Monoclinic HfPdSi from first principles

This crystal was built from HfPdSi (Pnma) by relaxing it anew from a structure of space group C2/m.

How was it computed?
VASP relaxed the cell in r2SCAN, with PBE PAW potentials (Si, Pd, Hf_pv), a 450 eV cutoff, Gaussian smearing of 0.1 eV. A copy was also relaxed with the machine-learned potential PET-OMAD-S.

Computing times, on virtual CPUs of a shared Intel Xeon server
Method | k-points | One run
r2SCAN (VASP) | 11×11×7 | 3.9 min on 4 CPUs
SCAN (VASP) | 11×11×7 | 8.5 min on 2 CPUs
PET-OMAD-S | n/a | under 1 s on 1 CPU
One run is the wall time to compute the 6-atom cell from scratch, at fixed geometry with those k-points, plus any analysis of its bands, orbitals and charges, which differs between methods.

The thermal expansion is from quasi-harmonic theory to first order, for the perfect crystal. Against 74 measured crystals, r2SCAN's mean coefficient was typically 10% off, and one time in ten 30% or more. PBEsol's was no worse, at 9% and 21%. The phonons were computed in supercells, with k-meshes of their own and a smearing of 0.3 eV. The learned potential's expansion is only a rough guide: typically 10% off PBEsol's, and at times a third or more. A metal's electrons add a small part, which the learned potential leaves out. The heat capacity is that of harmonic phonons and any free electrons at the static lattice, with the work of expansion. Against 65 measured crystals, the heat capacity in r2SCAN or PBEsol was typically 1.5% off, and one time in ten 5% or more.

Where are the atoms?
Monoclinic, C2/m (No. 12), with a = 9.642 Å, b = 3.804 Å, c = 6.553 Å, β = 126.6°
Si 4i (0.355, 0, 0.325)
Pd 4i (0.672, 0, 0.079)
Hf 4i (0.069, 0, 0.316)

What does the calculation predict?
Formation energy (eV/atom): r2SCAN gives −0.898, PET-OMAD-S gives −0.932
Volume per atom (Å³): r2SCAN gives 16.09, PET-OMAD-S gives 15.89
Mean linear thermal expansion coefficient at 300 K (10⁻⁶/K): r2SCAN gives 8.49, PET-OMAD-S gives 9.58
Heat capacity at constant pressure at 300 K (J/(K·mol of atoms)): r2SCAN gives 23.3, PET-OMAD-S gives 23.1

It has no band gap in r2SCAN, and the states at the Fermi level are mainly Hf d and Pd d.

What is known of its stability?
At 0 K, r2SCAN finds no imaginary vibration at the zone centre. In r2SCAN another structure, of space group Pnma, lies 89 meV/atom lower.